Computed properties of ScNb2B6 (P6/mmm)

ScNb2B6 was built from MgNb2B6 (P6/mmm) by replacing Mg by Sc.

Structure relaxed by r2SCAN in our DFT code. Relaxed separately: the hybrid HSE06 (our DFT code) and PBEsol (our DFT code).

Computing times, on virtual CPUs of a shared AMD EPYC server
Method | k-points | One run
r2SCAN (our DFT code) | 7×7×9 | 16 s on 1 CPU
PBEsol (our DFT code) | 7×7×9 | 11 s on 1 CPU
r2SCAN+rVV10 (VASP) | 7×7×9 | not given
HSE06 (our DFT code) | 7×7×9 | 37 s on 4 CPUs
HSEsol (our DFT code) | 7×7×9 | 46 s on 4 CPUs
One run is the wall time to compute the 9-atom cell from scratch, at fixed geometry with those k-points, plus any analysis of its bands, orbitals and charges, which differs between methods.

The resistivity is only the part that phonons cause in a perfect, ordered crystal, by the Boltzmann equation with harmonic phonons and no thermal expansion. In tests, half of 74 compounds measured 1.1 to 2 times r2SCAN's value, or 1.2 to 2.1 times PBEsol's, in part from their defects. A quarter measured more, carbides often several times as much, and a few about a third less than was computed. The mean over directions is the inverse of the mean conductivity, and is near a polycrystal's value. HSE06 tends to make a metal's bands too wide and its moments too large, so a GGA is often nearer to measurement. The density of states is a broadened average over interpolated bands, and can be 20% or more from the value at the Fermi level itself.

The crystal is hexagonal (P6/mmm). Its primitive cell in POSCAR format:
ScNb2B6
1.0
5.3724 0 0
-2.6862 4.6526 0
0 0 3.3685
B Sc Nb
6 1 2
Direct
0.3337 0 0.5
0.6663 0 0.5
0.3337 0.3337 0.5
0.6663 0.6663 0.5
0 0.3337 0.5
0 0.6663 0.5
0 0 0
0.3333 0.6667 0
0.6667 0.3333 0

Property | r2SCAN | HSE06 | PBEsol
Formation energy (eV/atom) | −0.905 | −0.946 | −0.923
Volume per atom (Å³) | 9.36 | 9.24 | 9.19
Resistivity from phonons at 300 K (mean over directions), in μΩ cm | 7.9 | n/a | 6.9
Bulk modulus (GPa) | n/a | 276 | 271
Density of states at E_F (states/eV per atom) | 0.21 | 0.18 | 0.21
Shear modulus (GPa) | n/a | 247 | 238

It has no band gap in r2SCAN, and the states at the Fermi level are mainly Nb d. It has none in HSE06 or HSEsol either.

At 0 K, r2SCAN finds no imaginary vibration in a supercell of 144 atoms.